Crystal record: Ta2WSi2 (P4/mbm)

The starting structure is a calculated one from the Alexandria database (agm003018863).

How was it computed?
The geometry is from r2SCAN (our DFT code, 500 eV cutoff) under symmetry constraints. Single-point runs followed with the hybrid HSE06 (our DFT code). Values from PBEsol (our DFT code) and the machine-learned potential MACE-MPA-0 follow a separate relaxation.

Computing times, on virtual CPUs of a shared AMD EPYC server
Method | k-points | One run
r2SCAN (our DFT code) | 5×5×9 | 26 s on 1 CPU
r2SCAN (VASP) | 5×5×9 | not given
PBEsol (our DFT code) | 5×5×9 | 20 s on 1 CPU
r2SCAN+SOC (our DFT code) | 5×5×9 | 67 s on 1 CPU
r2SCAN-L (VASP) | 5×5×9 | not given
HSE06 (our DFT code) | 5×5×9 | 69 s on 4 CPUs
HISS (our DFT code) | 5×5×9 | 93 s on 4 CPUs
MACE-MPA-0 | n/a | under 1 s on 1 CPU
One run is the wall time to compute the 10-atom cell from scratch, at fixed geometry with those k-points, plus any analysis of its bands, orbitals and charges, which differs between methods.

HSE06 tends to make a metal's bands too wide and its moments too large, so a GGA is often nearer to measurement. The density of states is a broadened average over interpolated bands, and can be 20% or more from the value at the Fermi level itself.

Where are the atoms?
The crystal is tetragonal, P4/mbm (No. 127), with a = 6.545 Å, c = 3.537 Å. Its sites are Si 4h (0.131, 0.369, 1/2); Ta 4g (0.332, 0.168, 0); W 2b (0, 0, 1/2).

What is known of its stability?
At 0 K, PBEsol finds no imaginary vibration at the zone centre.

What does the calculation predict?
Property | r2SCAN | HSE06 | PBEsol | MACE-MPA-0
Formation energy (eV/atom) | −0.450 | n/a | −0.477 | −0.463
Volume per atom (Å³) | 15.15 | n/a | 15.01 | 14.71
Bulk modulus (GPa) | n/a | n/a | 239 | 302
Density of states at E_F (states/eV per atom) | 0.48 | 0.39 | 0.53 | n/a
Shear modulus (GPa) | n/a | n/a | 132 | 135
Debye temperature from elasticity (K) | n/a | n/a | 422 | 428
Highest phonon at Γ (cm⁻¹) | n/a | n/a | 477 | 468

It has no band gap in r2SCAN, and the states at the Fermi level are mainly Ta d and W d. It has none in HSE06 or HISS either.